Relaxed structures: Zr2Sn2SSe7

In a sheet of Zr2Sn2SSe7, every Zr atom was replaced by Ti or Hf. Each began in the structure of Zr2Sn2SSe7, and the atoms and the in-plane lattice relaxed within its symmetry.

A sheet of Ti2Sn2SSe7, relaxed in PBEsol (GPAW):
12
Lattice="6.4891 -3.5651 0 0 7.1303 0 0 0 16.1843" pbc="T T F"
Se 1.92 0 6.512
Se 1.97 3.565 6.498
Se 5.549 -1.782 6.552
Se 5.549 1.782 6.552
Sn 3.277 -1.776 7.995
Sn 3.277 1.776 7.995
Ti 6.474 0 8.164
Ti 6.454 3.565 8.24
S 4.418 3.565 9.465
Se 1.055 1.791 9.645
Se 1.055 5.339 9.645
Se 4.426 0 9.656

A sheet of Hf2Sn2SSe7, relaxed in PBEsol (GPAW) (doubtful):
12
Lattice="6.6075 -3.6892 0 0 7.3783 0 0 0 16.2478" pbc="T T F"
Se 5.595 -1.846 6.532
Se 2.093 0 6.538
Se 5.595 1.846 6.532
Se 2.142 3.689 6.514
Sn 3.326 -1.839 8.053
Sn 3.326 1.839 8.053
Hf 0.009 3.689 8.165
Hf 6.558 3.689 8.232
S 4.397 3.689 9.52
Se 4.418 0 9.693
Se 1.093 1.852 9.732
Se 1.093 5.526 9.732

A sheet of Ti2Sn2SSe7, held on the lattice of Zr2Sn2SSe7, relaxed in PBEsol (GPAW):
12
Lattice="6.6352 -3.6955 0 0 7.3909 0 0 0 16.2087" pbc="T T F"
Se 5.703 -1.835 6.618
Se 1.946 0 6.573
Se 5.703 1.835 6.618
Se 1.991 3.695 6.558
Sn 3.369 -1.843 7.961
Sn 3.369 1.843 7.961
Ti 0.015 3.695 8.274
Ti 6.574 3.695 8.277
S 4.493 3.695 9.422
Se 4.495 0 9.609
Se 1.076 1.843 9.627
Se 1.076 5.548 9.627
